Relaxed structures: GaAl7As8

In GaAl7As8, one Al atom in 21 (site 4 of 4) was replaced by Si, Cd or Hg. All runs used one cell of 48 atoms, in which the atoms and the lattice relaxed.

GaAl7As8 (Amm2), relaxed in HSE06:
{"group": "Amm2", "cell": {"a": 4.018, "b": 16.074, "c": 11.365}, "sites": [["Al", "2b", 0.5, 0, 0.3751], ["Al", "4d", 0, 0.1248, 0.125], ["Al", "4d", 0, 0.1252, 0.625], ["Al", "4e", 0.5, 0.25, 0.8749], ["As", "2a", 0, 0, 0.2501], ["As", "2a", 0, 0, 0.7495], ["As", "4d", 0, 0.2499, 0.25], ["As", "4e", 0.5, 0.125, 0.5001], ["As", "4e", 0.5, 0.1252, 0.0002], ["Ga", "2b", 0.5, 0, 0.875]]}

Si substituting for Al (site 4 of 4) in GaAl7As8 (Amm2), 1 in 21, relaxed in r2SCAN:
{"group": "Amm2", "cell": {"a": 12.047, "b": 16.02, "c": 11.322}, "sites": [["Al", "4c", 0.3341, 0, 0.3771], ["Al", "4d", 0, 0.2499, 0.3718], ["Al", "4e", 0.5, 0.125, 0.1259], ["Al", "4e", 0.5, 0.1252, 0.6255], ["Al", "8f", 0.1653, 0.1258, 0.125], ["Al", "8f", 0.1682, 0.1235, 0.624], ["Al", "8f", 0.3329, 0.2488, 0.8749], ["As", "2b", 0.5, 0, 0.2503], ["As", "2b", 0.5, 0, 0.7501], ["As", "4c", 0.1634, 0, 0.2532], ["As", "4c", 0.167, 0, 0.7504], ["As", "4d", 0, 0.1221, 0.4968], ["As", "4d", 0, 0.126, 0.9996], ["As", "4e", 0.5, 0.2497, 0.7509], ["As", "8f", 0.1665, 0.2489, 0.7486], ["As", "8f", 0.3329, 0.1244, 0.002], ["As", "8f", 0.3338, 0.1256, 0.4996], ["Ga", "2a", 0, 0, 0.8747], ["Ga", "4c", 0.3339, 0, 0.8758], ["Si", "2a", 0, 0, 0.3745]]}

Si substituting for Al (site 4 of 4) in GaAl7As8 (Amm2), 1 in 21, relaxed in PBEsol:
{"group": "Amm2", "cell": {"a": 12.04, "b": 16.002, "c": 11.306}, "sites": [["Al", "4c", 0.3341, 0, 0.3771], ["Al", "4d", 0, 0.2498, 0.3718], ["Al", "4e", 0.5, 0.1252, 0.6255], ["Al", "4e", 0.5, 0.1252, 0.126], ["Al", "8f", 0.1651, 0.1258, 0.1251], ["Al", "8f", 0.1681, 0.1232, 0.6238], ["Al", "8f", 0.3328, 0.2486, 0.875], ["As", "2b", 0.5, 0, 0.2502], ["As", "2b", 0.5, 0, 0.7503], ["As", "4c", 0.1633, 0, 0.2534], ["As", "4c", 0.1671, 0, 0.7509], ["As", "4d", 0, 0.1221, 0.4967], ["As", "4d", 0, 0.1259, 0.9993], ["As", "4e", 0.5, 0.2496, 0.7511], ["As", "8f", 0.1664, 0.2488, 0.7484], ["As", "8f", 0.3328, 0.1242, 0.0021], ["As", "8f", 0.3339, 0.1258, 0.4995], ["Ga", "2a", 0, 0, 0.8746], ["Ga", "4c", 0.334, 0, 0.8757], ["Si", "2a", 0, 0, 0.3746]]}

Si substituting for Al (site 4 of 4) in GaAl7As8 (Amm2), 1 in 21, relaxed in HSE06:
{"group": "Amm2", "cell": {"a": 12.056, "b": 16.057, "c": 11.33}, "sites": [["Al", "4c", 0.3339, 0, 0.3767], ["Al", "4d", 0, 0.25, 0.372], ["Al", "4e", 0.5, 0.1252, 0.1261], ["Al", "4e", 0.5, 0.1253, 0.6253], ["Al", "8f", 0.1654, 0.1259, 0.1255], ["Al", "8f", 0.1678, 0.1234, 0.6238], ["Al", "8f", 0.3331, 0.2489, 0.875], ["As", "2b", 0.5, 0, 0.2504], ["As", "2b", 0.5, 0, 0.7497], ["As", "4c", 0.1639, 0, 0.2531], ["As", "4c", 0.1669, 0, 0.7502], ["As", "4d", 0, 0.1223, 0.4964], ["As", "4d", 0, 0.1262, 0.9999], ["As", "4e", 0.5, 0.2496, 0.7508], ["As", "8f", 0.1665, 0.2488, 0.7486], ["As", "8f", 0.3328, 0.1245, 0.002], ["As", "8f", 0.3337, 0.1255, 0.4995], ["Ga", "2a", 0, 0, 0.8752], ["Ga", "4c", 0.3337, 0, 0.8756], ["Si", "2a", 0, 0, 0.3739]]}

Cd substituting for Al (site 4 of 4) in GaAl7As8 (Amm2), 1 in 21, relaxed in r2SCAN:
{"group": "Amm2", "cell": {"a": 12.053, "b": 16.053, "c": 11.436}, "sites": [["Al", "4c", 0.3334, 0, 0.375], ["Al", "4d", 0, 0.2499, 0.3754], ["Al", "4e", 0.5, 0.1243, 0.1239], ["Al", "4e", 0.5, 0.1251, 0.6256], ["Al", "8f", 0.1671, 0.1271, 0.6276], ["Al", "8f", 0.1688, 0.1248, 0.1225], ["Al", "8f", 0.3347, 0.2484, 0.3746], ["As", "2b", 0.5, 0, 0.2499], ["As", "2b", 0.5, 0, 0.7496], ["As", "4c", 0.1667, 0, 0.7496], ["As", "4c", 0.1753, 0, 0.2422], ["As", "4d", 0, 0.1245, 0.0001], ["As", "4d", 0, 0.1317, 0.5092], ["As", "4e", 0.5, 0.249, 0.2485], ["As", "8f", 0.1678, 0.2479, 0.2521], ["As", "8f", 0.3332, 0.1245, 0.5013], ["As", "8f", 0.3348, 0.1261, 0.9973], ["Cd", "2a", 0, 0, 0.3757], ["Ga", "2a", 0, 0, 0.8746], ["Ga", "4c", 0.3333, 0, 0.8749]]}

Cd substituting for Al (site 4 of 4) in GaAl7As8 (Amm2), 1 in 21, relaxed in PBEsol:
{"group": "Amm2", "cell": {"a": 12.059, "b": 16.035, "c": 11.406}, "sites": [["Al", "4c", 0.3333, 0, 0.3743], ["Al", "4d", 0, 0.2499, 0.3755], ["Al", "4e", 0.5, 0.1241, 0.1237], ["Al", "4e", 0.5, 0.125, 0.6255], ["Al", "8f", 0.167, 0.1271, 0.6275], ["Al", "8f", 0.1688, 0.1246, 0.1225], ["Al", "8f", 0.3348, 0.2483, 0.3747], ["As", "2b", 0.5, 0, 0.2501], ["As", "2b", 0.5, 0, 0.7502], ["As", "4c", 0.1666, 0, 0.7498], ["As", "4c", 0.1741, 0, 0.2434], ["As", "4d", 0, 0.1243, 0.0001], ["As", "4d", 0, 0.1309, 0.5086], ["As", "4e", 0.5, 0.2489, 0.2484], ["As", "8f", 0.1678, 0.2478, 0.2521], ["As", "8f", 0.3332, 0.1243, 0.5014], ["As", "8f", 0.3347, 0.1259, 0.9972], ["Cd", "2a", 0, 0, 0.3755], ["Ga", "2a", 0, 0, 0.8745], ["Ga", "4c", 0.3331, 0, 0.8747]]}

Cd substituting for Al (site 4 of 4) in GaAl7As8 (Amm2), 1 in 21, relaxed in HSE06:
{"group": "Amm2", "cell": {"a": 12.063, "b": 16.115, "c": 11.424}, "sites": [["Al", "4c", 0.3335, 0, 0.3751], ["Al", "4d", 0, 0.2494, 0.8763], ["Al", "4e", 0.5, 0.1244, 0.124], ["Al", "4e", 0.5, 0.1251, 0.6253], ["Al", "8f", 0.1668, 0.127, 0.6275], ["Al", "8f", 0.1685, 0.1251, 0.1231], ["Al", "8f", 0.3346, 0.2485, 0.3747], ["As", "2b", 0.5, 0, 0.2496], ["As", "2b", 0.5, 0, 0.7494], ["As", "4c", 0.1665, 0, 0.7491], ["As", "4c", 0.1756, 0, 0.242], ["As", "4d", 0, 0.1242, 0.0002], ["As", "4d", 0, 0.1318, 0.5083], ["As", "4e", 0.5, 0.2491, 0.2485], ["As", "8f", 0.1676, 0.2482, 0.252], ["As", "8f", 0.3332, 0.1245, 0.501], ["As", "8f", 0.3346, 0.1261, 0.9974], ["Cd", "2a", 0, 0, 0.3761], ["Ga", "2a", 0, 0, 0.8751], ["Ga", "4c", 0.333, 0, 0.8748]]}

Hg substituting for Al (site 4 of 4) in GaAl7As8 (Amm2), 1 in 21, relaxed in r2SCAN:
{"group": "Amm2", "cell": {"a": 12.049, "b": 16.052, "c": 11.44}, "sites": [["Al", "4c", 0.3333, 0, 0.3754], ["Al", "4d", 0, 0.2498, 0.375], ["Al", "4e", 0.5, 0.1243, 0.1239], ["Al", "4e", 0.5, 0.1251, 0.6256], ["Al", "8f", 0.1674, 0.127, 0.6279], ["Al", "8f", 0.1687, 0.1251, 0.1222], ["Al", "8f", 0.3348, 0.2485, 0.3747], ["As", "2b", 0.5, 0, 0.2498], ["As", "2b", 0.5, 0, 0.7497], ["As", "4c", 0.1667, 0, 0.7498], ["As", "4c", 0.1755, 0, 0.2416], ["As", "4d", 0, 0.1246, 0.9999], ["As", "4d", 0, 0.1319, 0.5098], ["As", "4e", 0.5, 0.249, 0.2485], ["As", "8f", 0.1679, 0.2479, 0.252], ["As", "8f", 0.3333, 0.1246, 0.5013], ["As", "8f", 0.3349, 0.126, 0.9973], ["Ga", "2a", 0, 0, 0.8746], ["Ga", "4c", 0.3334, 0, 0.8749], ["Hg", "2a", 0, 0, 0.376]]}

Hg substituting for Al (site 4 of 4) in GaAl7As8 (Amm2), 1 in 21, relaxed in PBEsol:
{"group": "Amm2", "cell": {"a": 12.04, "b": 16.031, "c": 11.428}, "sites": [["Al", "4c", 0.333, 0, 0.3752], ["Al", "4d", 0, 0.2497, 0.3751], ["Al", "4e", 0.5, 0.1242, 0.1239], ["Al", "4e", 0.5, 0.1249, 0.6257], ["Al", "8f", 0.1673, 0.127, 0.6279], ["Al", "8f", 0.1687, 0.125, 0.1221], ["Al", "8f", 0.3349, 0.2484, 0.3747], ["As", "2b", 0.5, 0, 0.2501], ["As", "2b", 0.5, 0, 0.7501], ["As", "4c", 0.1666, 0, 0.7499], ["As", "4c", 0.1743, 0, 0.2424], ["As", "4d", 0, 0.1245, 0.9997], ["As", "4d", 0, 0.1311, 0.5091], ["As", "4e", 0.5, 0.249, 0.2483], ["As", "8f", 0.1679, 0.2478, 0.252], ["As", "8f", 0.3332, 0.1245, 0.5014], ["As", "8f", 0.3349, 0.1259, 0.9971], ["Ga", "2a", 0, 0, 0.8746], ["Ga", "4c", 0.3333, 0, 0.8748], ["Hg", "2a", 0, 0, 0.376]]}

Hg substituting for Al (site 4 of 4) in GaAl7As8 (Amm2), 1 in 21, relaxed in HSE06:
{"group": "Amm2", "cell": {"a": 12.066, "b": 16.112, "c": 11.421}, "sites": [["Al", "4c", 0.3336, 0, 0.3753], ["Al", "4d", 0, 0.2494, 0.8758], ["Al", "4e", 0.5, 0.1245, 0.124], ["Al", "4e", 0.5, 0.1251, 0.6253], ["Al", "8f", 0.1672, 0.1268, 0.6275], ["Al", "8f", 0.1683, 0.1253, 0.1229], ["Al", "8f", 0.3346, 0.2486, 0.3747], ["As", "2b", 0.5, 0, 0.2495], ["As", "2b", 0.5, 0, 0.7495], ["As", "4c", 0.1665, 0, 0.7493], ["As", "4c", 0.1756, 0, 0.242], ["As", "4d", 0, 0.1243, 0.0001], ["As", "4d", 0, 0.132, 0.5085], ["As", "4e", 0.5, 0.2492, 0.2486], ["As", "8f", 0.1676, 0.2483, 0.2519], ["As", "8f", 0.3332, 0.1246, 0.5009], ["As", "8f", 0.3346, 0.126, 0.9976], ["Ga", "2a", 0, 0, 0.8749], ["Ga", "4c", 0.3331, 0, 0.8748], ["Hg", "2a", 0, 0, 0.3763]]}
